Trigonal Ga4Al3Sb7 from first principles

The starting structure is that of GaSb (F-43m), with 3/7 of the Ga replaced by Al in one ordered arrangement.

We optimised the atoms and lattice with plane-wave PBEsol in VASP, keeping the symmetry. We then ran rSCAN (VASP) on the result. For comparison we relaxed it with the machine-learned potential PET-OMat-S.

Computing times, on virtual CPUs of a shared server
Method | k-points | One run
PBEsol (VASP) | 7×7×7 | 3.6 min on 6 CPUs
rSCAN (VASP) | 7×7×7 | 17 min on 8 CPUs
PET-OMat-S | n/a | under 1 s on 1 CPU
One run is the wall time to compute the 14-atom cell from scratch, at fixed geometry with those k-points, plus any analysis of its bands, orbitals and charges, which differs between methods.

data_Ga4Al3Sb7
_symmetry_space_group_name_H-M 'R3m'
_symmetry_Int_Tables_number 160
_cell_length_a 4.342
_cell_length_b 4.342
_cell_length_c 74.38
_cell_angle_alpha 90
_cell_angle_beta 90
_cell_angle_gamma 120
loop_
_atom_site_label
_atom_site_fract_x
_atom_site_fract_y
_atom_site_fract_z
Al1 0 0 0.4286
Al2 0 0 0.5712
Al3 0 0 0.2859
Ga1 0 0 0.0003
Ga2 0 0 0.7142
Ga3 0 0 0.1429
Ga4 0 0 0.8569
Sb1 0 0 0.6787
Sb2 0 0 0.3927
Sb3 0 0 0.1073
Sb4 0 0 0.8213
Sb5 0 0 0.5353
Sb6 0 0 0.25
Sb7 0 0 0.9646

Al has 4 Sb at 2.66 to 2.67 Å; Ga has 4 Sb at 2.64 to 2.66 Å.

At 0 K, PET-OMat-S finds no imaginary vibration in a supercell of 56 atoms.

Band gap (eV): PBEsol gives 0.33, rSCAN gives 0.74
Formation energy (eV/atom): PBEsol gives −0.113, PET-OMat-S gives −0.144
Volume per atom (Å³): PBEsol gives 28.92, PET-OMat-S gives 30.10
Bulk modulus (GPa): PET-OMat-S gives 47
Harmonic-mean electron mass (m_e): PBEsol gives 0.026, rSCAN gives 0.052
Harmonic-mean hole mass (m_e): PBEsol gives 0.07, rSCAN gives 0.11

In PBEsol the gap is direct; the valence edge is mainly Sb p; the conduction edge is mainly Ga s and Sb s.